Relaxed structures: Ba4AgZn

In Ba4AgZn, every Ag atom was replaced by Li or Cu. Each began in the structure of Ba4AgZn, and the atoms and the lattice relaxed within its symmetry.

Ba4AgZn (P4/mmm), relaxed in optPBE-vdW (VASP):
{"group": "P4/mmm", "cell": {"a": 4.165, "c": 14.988}, "sites": [["Ag", "1a", 0, 0, 0], ["Ba", "2g", 0, 0, 0.3713], ["Ba", "2h", 0.5, 0.5, 0.1302], ["Zn", "1d", 0.5, 0.5, 0.5]]}

Ba4AgZn (P4/mmm), relaxed in vdW-DF-cx (VASP):
{"group": "P4/mmm", "cell": {"a": 4.062, "c": 14.595}, "sites": [["Ag", "1a", 0, 0, 0], ["Ba", "2g", 0, 0, 0.3719], ["Ba", "2h", 0.5, 0.5, 0.1295], ["Zn", "1d", 0.5, 0.5, 0.5]]}

Ba4AgZn (P4/mmm), relaxed in HSE03+SOC (our DFT code):
{"group": "P4/mmm", "cell": {"a": 4.201, "c": 15.218}, "sites": [["Ag", "1a", 0, 0, 0], ["Ba", "2g", 0, 0, 0.3729], ["Ba", "2h", 0.5, 0.5, 0.1298], ["Zn", "1d", 0.5, 0.5, 0.5]]}

Ba4LiZn (P4/mmm), relaxed in PBEsol (our DFT code):
{"group": "P4/mmm", "cell": {"a": 4.153, "c": 14.826}, "sites": [["Ba", "2g", 0, 0, 0.3769], ["Ba", "2h", 0.5, 0.5, 0.1452], ["Li", "1a", 0, 0, 0], ["Zn", "1d", 0.5, 0.5, 0.5]]}

Ba4LiZn (P4/mmm), relaxed in optPBE-vdW (VASP):
{"group": "P4/mmm", "cell": {"a": 4.24, "c": 15.148}, "sites": [["Ba", "2g", 0, 0, 0.3747], ["Ba", "2h", 0.5, 0.5, 0.1435], ["Li", "1a", 0, 0, 0], ["Zn", "1d", 0.5, 0.5, 0.5]]}

Ba4LiZn (P4/mmm), relaxed in vdW-DF-cx (VASP):
{"group": "P4/mmm", "cell": {"a": 4.155, "c": 14.836}, "sites": [["Ba", "2g", 0, 0, 0.3762], ["Ba", "2h", 0.5, 0.5, 0.1459], ["Li", "1a", 0, 0, 0], ["Zn", "1d", 0.5, 0.5, 0.5]]}

Ba4LiZn (P4/mmm), relaxed in r2SCAN+SOC (our DFT code):
{"group": "P4/mmm", "cell": {"a": 4.245, "c": 15.672}, "sites": [["Ba", "2g", 0, 0, 0.3801], ["Ba", "2h", 0.5, 0.5, 0.1443], ["Li", "1a", 0, 0, 0], ["Zn", "1d", 0.5, 0.5, 0.5]]}

Ba4LiZn (P4/mmm), relaxed in HSE06 (our DFT code):
{"group": "P4/mmm", "cell": {"a": 4.277, "c": 15.776}, "sites": [["Ba", "2g", 0, 0, 0.3787], ["Ba", "2h", 0.5, 0.5, 0.1474], ["Li", "1a", 0, 0, 0], ["Zn", "1d", 0.5, 0.5, 0.5]]}

Ba4LiZn (P4/mmm), relaxed in HSE03+SOC (our DFT code):
{"group": "P4/mmm", "cell": {"a": 4.283, "c": 15.626}, "sites": [["Ba", "2g", 0, 0, 0.3777], ["Ba", "2h", 0.5, 0.5, 0.1461], ["Li", "1a", 0, 0, 0], ["Zn", "1d", 0.5, 0.5, 0.5]]}

Ba4CuZn (P4/mmm), relaxed in optPBE-vdW (VASP):
{"group": "P4/mmm", "cell": {"a": 4.094, "c": 14.937}, "sites": [["Ba", "2g", 0, 0, 0.3691], ["Ba", "2h", 0.5, 0.5, 0.1247], ["Cu", "1a", 0, 0, 0], ["Zn", "1d", 0.5, 0.5, 0.5]]}

Ba4CuZn (P4/mmm), relaxed in vdW-DF-cx (VASP):
{"group": "P4/mmm", "cell": {"a": 3.988, "c": 14.551}, "sites": [["Ba", "2g", 0, 0, 0.3696], ["Ba", "2h", 0.5, 0.5, 0.1238], ["Cu", "1a", 0, 0, 0], ["Zn", "1d", 0.5, 0.5, 0.5]]}

Ba4CuZn (P4/mmm), relaxed in r2SCAN+SOC (our DFT code):
{"group": "P4/mmm", "cell": {"a": 4.071, "c": 15.283}, "sites": [["Ba", "2g", 0, 0, 0.3735], ["Ba", "2h", 0.5, 0.5, 0.1205], ["Cu", "1a", 0, 0, 0], ["Zn", "1d", 0.5, 0.5, 0.5]]}

Ba4CuZn (P4/mmm), relaxed in HSE06 (our DFT code):
{"group": "P4/mmm", "cell": {"a": 4.138, "c": 15.162}, "sites": [["Ba", "2g", 0, 0, 0.3713], ["Ba", "2h", 0.5, 0.5, 0.1251], ["Cu", "1a", 0, 0, 0], ["Zn", "1d", 0.5, 0.5, 0.5]]}

Ba4CuZn (P4/mmm), relaxed in HSE03+SOC (our DFT code):
{"group": "P4/mmm", "cell": {"a": 4.137, "c": 15.145}, "sites": [["Ba", "2g", 0, 0, 0.3711], ["Ba", "2h", 0.5, 0.5, 0.1251], ["Cu", "1a", 0, 0, 0], ["Zn", "1d", 0.5, 0.5, 0.5]]}

Ba4CuZn (P4/mmm), held on the lattice of Ba4AgZn, relaxed in r2SCAN (our DFT code):
{"group": "P4/mmm", "cell": {"a": 4.148, "c": 15.344}, "sites": [["Ba", "2g", 0, 0, 0.3743], ["Ba", "2h", 0.5, 0.5, 0.1206], ["Cu", "1a", 0, 0, 0], ["Zn", "1d", 0.5, 0.5, 0.5]]}

Ba4CuZn (P4/mmm), held on the lattice of Ba4AgZn, relaxed in PBEsol (our DFT code):
{"group": "P4/mmm", "cell": {"a": 4.062, "c": 14.642}, "sites": [["Ba", "2g", 0, 0, 0.3716], ["Ba", "2h", 0.5, 0.5, 0.1226], ["Cu", "1a", 0, 0, 0], ["Zn", "1d", 0.5, 0.5, 0.5]]}

Ba4CuZn (P4/mmm), held on the lattice of Ba4AgZn, relaxed in optPBE-vdW (VASP):
{"group": "P4/mmm", "cell": {"a": 4.165, "c": 14.987}, "sites": [["Ba", "2g", 0, 0, 0.3698], ["Ba", "2h", 0.5, 0.5, 0.1248], ["Cu", "1a", 0, 0, 0], ["Zn", "1d", 0.5, 0.5, 0.5]]}

Ba4CuZn (P4/mmm), held on the lattice of Ba4AgZn, relaxed in vdW-DF-cx (VASP):
{"group": "P4/mmm", "cell": {"a": 4.062, "c": 14.594}, "sites": [["Ba", "2g", 0, 0, 0.3703], ["Ba", "2h", 0.5, 0.5, 0.124], ["Cu", "1a", 0, 0, 0], ["Zn", "1d", 0.5, 0.5, 0.5]]}

Ba4CuZn (P4/mmm), held on the lattice of Ba4AgZn, relaxed in r2SCAN+SOC (our DFT code):
{"group": "P4/mmm", "cell": {"a": 4.147, "c": 15.342}, "sites": [["Ba", "2g", 0, 0, 0.3743], ["Ba", "2h", 0.5, 0.5, 0.1206], ["Cu", "1a", 0, 0, 0], ["Zn", "1d", 0.5, 0.5, 0.5]]}

Ba4CuZn (P4/mmm), held on the lattice of Ba4AgZn, relaxed in HSE06 (our DFT code):
{"group": "P4/mmm", "cell": {"a": 4.201, "c": 15.248}, "sites": [["Ba", "2g", 0, 0, 0.3721], ["Ba", "2h", 0.5, 0.5, 0.125], ["Cu", "1a", 0, 0, 0], ["Zn", "1d", 0.5, 0.5, 0.5]]}

Ba4CuZn (P4/mmm), held on the lattice of Ba4AgZn, relaxed in HSE03+SOC (our DFT code):
{"group": "P4/mmm", "cell": {"a": 4.201, "c": 15.219}, "sites": [["Ba", "2g", 0, 0, 0.3718], ["Ba", "2h", 0.5, 0.5, 0.1251], ["Cu", "1a", 0, 0, 0], ["Zn", "1d", 0.5, 0.5, 0.5]]}
